Crystal record: Li2IrCl6 (R-3)

The starting structure is a calculated one, made by putting other elements into a structure from the Materials Project or the Crystallography Open Database and relaxing it with the learned potential PET-OMat.

Method
r2SCAN+rVV10: meta-GGA DFT (our DFT code), gave the structure
rVV10: plane-wave DFT (our DFT code), relaxed for itself
PBEsol+SOC: plane-wave DFT (VASP), at the r2SCAN+rVV10 geometry

Computing times, on virtual CPUs of a shared AMD EPYC server
Method | k-points | One run
r2SCAN+rVV10 (our DFT code) | 6×6×6 | 70 s on 1 CPU
r2SCAN+rVV10 (VASP) | 6×6×6 | not given
rVV10 (our DFT code) | 6×6×6 | 35 s on 1 CPU
PBEsol+SOC (VASP) | 6×6×6 | not given
r2SCAN (our DFT code) | 6×6×6 | 43 s on 1 CPU
rMS-RPBEl (VASP) | 6×6×6 | not given
HSE06 (our DFT code) | 6×6×6 | 56 s on 8 CPUs
One run is the wall time to compute the 9-atom cell from scratch, at fixed geometry with those k-points, plus any analysis of its bands, orbitals and charges, which differs between methods.

r2SCAN+rVV10 often misses the gap of magnetic compounds like this one. The density of states is a broadened average over interpolated bands, and can be 20% or more from the value at the Fermi level itself. Bulk Li2IrCl6 was computed with parallel spins. At its relaxed geometry under rVV10, the lower of two antiparallel starts ends within 15 meV per magnetic atom, so the true order is left open.

Structure
The crystal is trigonal (R-3). Its primitive cell in extended XYZ format, in Å:
9
Lattice="3.0802 1.7783 5.6031 -3.0802 1.7783 5.6031 0 -3.5567 5.6031" pbc="T T T"
Li 0 0 11.241
Li 0 0 5.568
Cl -1.167 -1.756 9.874
Cl 1.167 1.756 6.935
Cl -0.937 1.889 9.874
Cl 0.937 -1.889 6.935
Cl 2.104 -0.133 9.874
Cl -2.104 0.133 6.935
Ir 0 0 0

Stability
At 0 K, rVV10 finds no imaginary vibration at the zone centre.

Properties
Formation energy (eV/atom): r2SCAN+rVV10 gives −1.332, rVV10 gives −1.278
Spin moment per atom (μB): r2SCAN+rVV10 gives 0.11, rVV10 gives 0.11, PBEsol+SOC gives 0.03
Volume per atom (Å³): r2SCAN+rVV10 gives 20.46, rVV10 gives 20.66
Bulk modulus (GPa): rVV10 gives 23
Density of states at E_F (states/eV per atom): r2SCAN+rVV10 gives 0.47, rVV10 gives 0.69, PBEsol+SOC gives 0.49

It has no band gap in r2SCAN+rVV10, and the states at the Fermi level are mainly Ir d and Cl p.